Computed properties of LiO8 (P-1)

The starting structure is Materials Project mp-1236127.

How was it computed?
Structure relaxed by rVV10 in our DFT code. Relaxed separately: the hybrid HSE06+D3(BJ) (our DFT code).

Computing times, on virtual CPUs of a shared AMD EPYC server
Method | k-points | One run
rVV10 (our DFT code) | 8×6×7 | 44 s on 1 CPU
r2SCAN+D3(BJ) (our DFT code) | 8×6×7 | 33 s on 1 CPU
HISS (our DFT code) | 8×6×7 | 2.9 min on 4 CPUs
HSE06+D3(BJ) (our DFT code) | 8×6×7 | 1.9 min on 4 CPUs
One run is the wall time to compute the 9-atom cell from scratch, at fixed geometry with those k-points, plus any analysis of its bands, orbitals and charges, which differs between methods.

rVV10: This metal's phonons change too much with the k-mesh or smearing to give. HSE06+D3(BJ) (our DFT code): In tests on layered crystals, this functional made a layer's own lattice about 1% too small, and put the layers about 3% too close. HSE06+D3(BJ) tends to make a metal's bands too wide and its moments too large, so a GGA is often nearer to measurement. The density of states is a broadened average over interpolated bands, and can be 20% or more from the value at the Fermi level itself. The geometry comes from the rVV10 functional, which tends to make lattice constants too large, by up to about 3%.

What does the calculation predict?
Property | Method and value
Formation energy (eV/atom) | rVV10 gives −0.440, HSE06+D3(BJ) gives 0.065
Volume per atom (Å³) | rVV10 gives 10.28, HSE06+D3(BJ) gives 10.39
Bulk modulus (GPa) | rVV10 gives 37
Density of states at E_F (states/eV per atom) | rVV10 gives 0.33, HSE06+D3(BJ) gives 0.12

It has no band gap in rVV10, and the states at the Fermi level are mainly O p. It has none in HISS or HSE06+D3(BJ) either. BEEF-vdW in the program VASP disagrees on the volume per atom, giving 11.90 Å³. LDA in the program VASP disagrees on the formation energy, giving −0.658 eV/atom. Local-orbital LDA in the program SIESTA has no result, as its relaxation didn't settle in 14 steps. The hybrid HSE06+D3(BJ) in the program VASP has no result, as it failed a test of convergence.

Where are the atoms?
{"space_group": "P-1 (No. 2)", "abc_angstrom": [4.106, 4.956, 4.978], "angles": [73.12, 79.4, 73.84], "sites": [["Li", "1f", 0.5, 0, 0.5], ["O", "2i", 0.1609, 0.6758, 0.2342], ["O", "2i", 0.8392, 0.2248, 0.2299], ["O", "2i", 0.1554, 0.2663, 0.7357], ["O", "2i", 0.1597, 0.1534, 0.2007]]}